Relaxed structures: Ge7C

In Ge7C, every Ge atom was replaced by Si or Sn. Each began in the structure of Ge7C, and the atoms and the lattice relaxed within its symmetry.

Ge7C (Pmm2), relaxed in LDA (CP2K):
{"group": "Pmm2", "cell": {"a": 3.751, "b": 7.554, "c": 5.314}, "sites": [["C", "1b", 0, 0.5, 0.01], ["Ge", "1a", 0, 0, 0.9975], ["Ge", "1c", 0.5, 0, 0.723], ["Ge", "1d", 0.5, 0.5, 0.8122], ["Ge", "2g", 0, 0.2851, 0.2274], ["Ge", "2h", 0.5, 0.2707, 0.5013]]}

Sn7C (Pmm2), relaxed in HSE06 (our DFT code):
{"group": "Pmm2", "cell": {"a": 4.322, "b": 8.78, "c": 6.183}, "sites": [["C", "1b", 0, 0.5, 0.0092], ["Sn", "1a", 0, 0, 0.0003], ["Sn", "1c", 0.5, 0, 0.7127], ["Sn", "1d", 0.5, 0.5, 0.8341], ["Sn", "2g", 0, 0.294, 0.2177], ["Sn", "2h", 0.5, 0.2781, 0.5041]]}

Sn7C (Pmm2), relaxed in LDA (CP2K):
{"group": "Pmm2", "cell": {"a": 4.245, "b": 8.607, "c": 6.046}, "sites": [["C", "1b", 0, 0.5, 0.0095], ["Sn", "1a", 0, 0, 0.9995], ["Sn", "1c", 0.5, 0, 0.713], ["Sn", "1d", 0.5, 0.5, 0.8326], ["Sn", "2g", 0, 0.2927, 0.2192], ["Sn", "2h", 0.5, 0.2779, 0.5036]]}

Si7C (Pmm2), held on the lattice of Ge7C, relaxed in HSE06 (our DFT code):
{"group": "Pmm2", "cell": {"a": 3.811, "b": 7.674, "c": 5.403}, "sites": [["C", "1b", 0, 0.5, 0.0157], ["Si", "1a", 0, 0, 0.9936], ["Si", "1c", 0.5, 0, 0.7265], ["Si", "1d", 0.5, 0.5, 0.8074], ["Si", "2g", 0, 0.2874, 0.2282], ["Si", "2h", 0.5, 0.269, 0.5002]]}
